Relaxed structures: SrSnHgO2Cl2

In SrSnHgO2Cl2, every Cl atom was replaced by Br or I. Each began in the structure of SrSnHgO2Cl2, and the atoms and the lattice relaxed within its symmetry.

SrSnHgO2Cl2 (Cm), relaxed in r2SCAN:
{"group": "Cm", "cell": {"a": 11.818, "b": 3.842, "c": 7.874, "beta": 122.42}, "sites": [["Cl", "2a", 0.0513, 0.5, 0.3188], ["Cl", "2a", 0.3967, 0, 0.6127], ["Hg", "2a", 0.0045, 0, 0.9933], ["O", "2a", 0.1973, 0, 0.0662], ["O", "2a", 0.3127, 0.5, 0.9287], ["Sn", "2a", 0.1987, 0, 0.7962], ["Sr", "2a", 0.3387, 0.5, 0.2841]]}

SrSnHgO2Br2 (Cm), relaxed in PBEsol:
{"group": "Cm", "cell": {"a": 11.805, "b": 3.939, "c": 8.055, "beta": 123.7}, "sites": [["Br", "2a", 0.0674, 0.5, 0.3323], ["Br", "2a", 0.4139, 0, 0.6253], ["Hg", "2a", 0.4991, 0.5, 0.9936], ["O", "2a", 0.193, 0, 0.0618], ["O", "2a", 0.3068, 0.5, 0.9315], ["Sn", "2a", 0.193, 0, 0.7938], ["Sr", "2a", 0.3268, 0.5, 0.2617]]}

SrSnHgO2I2 (Cm), relaxed in PBEsol:
{"group": "Cm", "cell": {"a": 12.048, "b": 4.069, "c": 8.457, "beta": 123.62}, "sites": [["Hg", "2a", 0.4965, 0.5, 0.9921], ["I", "2a", 0.0748, 0.5, 0.3395], ["I", "2a", 0.4217, 0, 0.6348], ["O", "2a", 0.1892, 0, 0.0563], ["O", "2a", 0.3073, 0.5, 0.9368], ["Sn", "2a", 0.1979, 0, 0.8064], ["Sr", "2a", 0.3126, 0.5, 0.2341]]}

SrSnHgO2Br2 (Cm), held on the lattice of SrSnHgO2Cl2, relaxed in r2SCAN:
{"group": "Cm", "cell": {"a": 11.818, "b": 3.842, "c": 7.873, "beta": 122.4}, "sites": [["Br", "2a", 0.0667, 0.5, 0.3334], ["Br", "2a", 0.4019, 0, 0.6239], ["Hg", "2a", 0.0021, 0, 0.9929], ["O", "2a", 0.1954, 0, 0.063], ["O", "2a", 0.3091, 0.5, 0.9275], ["Sn", "2a", 0.1954, 0, 0.7916], ["Sr", "2a", 0.3293, 0.5, 0.2678]]}

SrSnHgO2Br2 (Cm), held on the lattice of SrSnHgO2Cl2, relaxed in PBEsol:
{"group": "Cm", "cell": {"a": 11.717, "b": 3.831, "c": 7.735, "beta": 122.72}, "sites": [["Br", "2a", 0.0691, 0.5, 0.3394], ["Br", "2a", 0.4041, 0, 0.6272], ["Hg", "2a", 0.0024, 0, 0.9955], ["O", "2a", 0.1963, 0, 0.0654], ["O", "2a", 0.3072, 0.5, 0.9239], ["Sn", "2a", 0.1916, 0, 0.7822], ["Sr", "2a", 0.3292, 0.5, 0.2665]]}
